Relaxed structures: MoTe2

In a sheet of MoTe2, every Mo atom was replaced by V, Ta or W. Each began in the structure of MoTe2, and the atoms and the in-plane lattice relaxed within its symmetry.

A sheet of MoTe2, relaxed in PBEsol (GPAW):
3
Lattice="3.4829 0 0 -1.7414 3.0162 0 0 0 16.6565" pbc="T T F"
Te 1.741 1.005 6.526
Mo 0 2.011 8.328
Te 1.741 1.005 10.131

A sheet of MoTe2, relaxed in PBE (CP2K):
3
Lattice="3.5904 0 0 -1.7952 3.1094 0 0 0 16.6565" pbc="T T F"
Te 1.795 1.036 6.517
Mo 0 2.073 8.328
Te 1.795 1.036 10.139

A sheet of VTe2, spin-polarized, relaxed in PBEsol (GPAW):
3
Lattice="3.5159 0 0 -1.758 3.0449 0 0 0 16.5186" pbc="T T F"
Te 1.758 1.015 6.51
V 0 2.03 8.259
Te 1.758 1.015 10.009

A sheet of VTe2, spin-polarized, relaxed in LDA (VASP):
3
Lattice="3.478 0 0 -1.739 3.012 0 0 0 16.5186" pbc="T T F"
Te 1.739 1.004 6.515
V 0 2.008 8.259
Te 1.739 1.004 10.004

A sheet of VTe2, held on the lattice of MoTe2, spin-polarized, relaxed in PBEsol (GPAW):
3
Lattice="3.4828 0 0 -1.7414 3.0162 0 0 0 16.6565" pbc="T T F"
Te 1.741 1.005 6.568
V 0 2.011 8.328
Te 1.741 1.005 10.088

A sheet of VTe2, held on the lattice of MoTe2, spin-polarized, relaxed in LDA (VASP):
3
Lattice="3.4721 0 0 -1.7361 3.007 0 0 0 16.6565" pbc="T T F"
Te 1.736 1.002 6.582
V 0 2.005 8.328
Te 1.736 1.002 10.075
